Relaxed structures: Ga2AlN3

The amount of O in Ga2AlN3 was varied, by putting it in place of one N atom (next to 4 Ga) in cells of 24 and 12 atoms. In each cell the atoms and the lattice relaxed.

O substituting for N (next to 4 Ga) in Ga2AlN3 (P3m1), 8.33% O, relaxed in PBEsol (Quantum ESPRESSO):
{"group": "P3m1", "cell": {"a": 6.333, "c": 7.76}, "sites": [["Al", "1b", "1/3", "2/3", 0.3308], ["Al", "3d", 0.335, 0.1675, 0.3345], ["Ga", "1a", 0, 0, 0.0121], ["Ga", "1c", "2/3", "1/3", 0.6628], ["Ga", "3d", 0.0009, 0.5005, 0.0023], ["Ga", "3d", 0.1705, 0.3409, 0.6612], ["N", "1b", "1/3", "2/3", 0.088], ["N", "1c", "2/3", "1/3", 0.4105], ["N", "3d", 0.1669, 0.3338, 0.4093], ["N", "3d", 0.3348, 0.1674, 0.0897], ["N", "3d", 0.5004, 0.0007, 0.7504], ["O", "1a", 0, 0, 0.7536]]}

O substituting for N (next to 4 Ga) in Ga2AlN3 (P3m1), 16.7% O, relaxed in PBEsol (Quantum ESPRESSO):
12
Lattice="0 2.7434 1.5839 0 -2.7434 1.5839 15.6562 0 0" pbc="T T T"
O 5.975 0 0
Ga 7.951 0 0
N 13.691 0 0
Ga 15.645 0 0
N 3.112 -0.914 1.584
Ga 5.09 -0.914 1.584
N 11.068 -0.914 1.584
Ga 13.042 -0.914 1.584
N 0.648 0.914 1.584
Al 2.54 0.914 1.584
N 8.59 0.914 1.584
Al 10.498 0.914 1.584
